Trigonal MgCd3Zn3Te7 from first principles

This crystal was built from MgCd3Zn3Se7 (R3m; itself made from ZnSe by substitution) by replacing Se by Te.

Method
Our DFT code relaxed the cell in r2SCAN, with our DFT code's soft PAW datasets, plane waves to 500 eV, Gaussian smearing of 0.02 eV. That geometry also served for the hybrid HSE06 (VASP). A copy was also relaxed with PBEsol (our DFT code).

Computing times, on virtual CPUs of a shared AMD EPYC server
Method | k-points | One run
r2SCAN (our DFT code) | 6×6×6 | 1.8 min on 2 CPUs
PBEsol (our DFT code) | 6×6×6 | 2.4 min on 1 CPU
HSE06 (VASP) | 3×3×3 | not given
One run is the wall time to compute the 14-atom cell from scratch, at fixed geometry with those k-points, plus any analysis of its bands, orbitals and charges, which differs between methods.

Spin-orbit coupling is left out of the properties listed below, though the crystal holds Te.

Properties
Property | r2SCAN | HSE06 | PBEsol
Band gap (eV) | 1.33 | 1.76 | 0.82
Formation energy (eV/atom) | −0.615 | n/a | −0.434
Volume per atom (Å³) | 32.12 | n/a | 31.31
Bulk modulus (GPa) | n/a | n/a | 43
Harmonic-mean electron mass (m_e) | 0.118 | n/a | 0.082
Harmonic-mean hole mass (m_e) | 0.28 | n/a | 0.20

In r2SCAN the gap is direct; the valence edge is mainly Te p; the conduction edge is mainly Zn s and Te s.

Stability
At 0 K, r2SCAN finds no imaginary vibration at the zone centre, though PBEsol finds a vibration that is very soft or unstable.

Structure
The crystal is trigonal (R3m). Its primitive cell in extended XYZ format, in Å:
14
Lattice="2.2418 3.8828 0 -2.2418 3.8828 0 0 -2.5885 25.8277" pbc="T T T"
Mg 0 5.177 3.602
Zn 0 5.177 25.794
Zn 0 2.589 18.444
Zn 0 0 11.101
Te 0 0 24.984
Te 0 2.589 21.09
Te 0 5.177 17.642
Te 0 0 13.747
Te 0 2.589 10.3
Te 0 5.177 6.391
Te 0 0 2.62
Cd 0 0 22.158
Cd 0 5.177 14.815
Cd 0 2.589 7.476